Crystal record: Co2PtCu (P2/m)

Co2PtCu was built from Co2NiCu (P2/m; itself made from Ni by substitution) by replacing Ni by Pt.

Method
We optimised the atoms and lattice with plane-wave PBEsol in VASP, keeping the symmetry. We then ran r2SCAN (VASP) on the result. For comparison we relaxed it with the machine-learned potential SevenNet-l3i5.

Computing times, on virtual CPUs of a shared server
Method | k-points | One run
PBEsol (VASP) | 10×16×10 | 2.5 min on 8 CPUs
r2SCAN (VASP) | 10×16×10 | 12 min on 12 CPUs
SevenNet-l3i5 | n/a | under 1 s on 1 CPU
One run is the wall time to compute the 4-atom cell from scratch, at fixed geometry with those k-points, plus any analysis of its bands, orbitals and charges, which differs between methods.

The density of states is a broadened average over interpolated bands, and can be 20% or more from the value at the Fermi level itself. Bulk Co2PtCu (Co2PtCu) was computed with parallel spins. At its relaxed geometry under PBEsol, one antiparallel start ends about 40 meV per magnetic atom higher, and no other order was tried.

Properties
Property | PBEsol | SevenNet-l3i5 | r2SCAN
Formation energy (eV/atom) | 0.062 | −0.011 | n/a
Spin moment per atom (μB) | 0.93 | n/a | 1.04
Volume per atom (Å³) | 12.04 | 12.50 | n/a
Bulk modulus (GPa) | n/a | 216 | n/a
Density of states within 0.4 eV of E_F (states/eV per atom) | 1.21 | n/a | 0.83

It has no band gap in PBEsol, and the states at the Fermi level are mainly Co d.

Stability
At 0 K, SevenNet-l3i5 finds a vibration that is very soft or unstable. In PBEsol it is unstable against its elements.

Structure
data_Co2PtCu
_symmetry_space_group_name_H-M 'P2/m'
_symmetry_Int_Tables_number 10
_cell_length_a 4.362
_cell_length_b 2.624
_cell_length_c 4.425
_cell_angle_alpha 90
_cell_angle_beta 107.94
_cell_angle_gamma 90
loop_
_atom_site_label
_atom_site_fract_x
_atom_site_fract_y
_atom_site_fract_z
Co1 0.5 0 0.5
Co2 0 0.5 0.5
Pt1 0.5 0.5 0
Cu1 0 0 0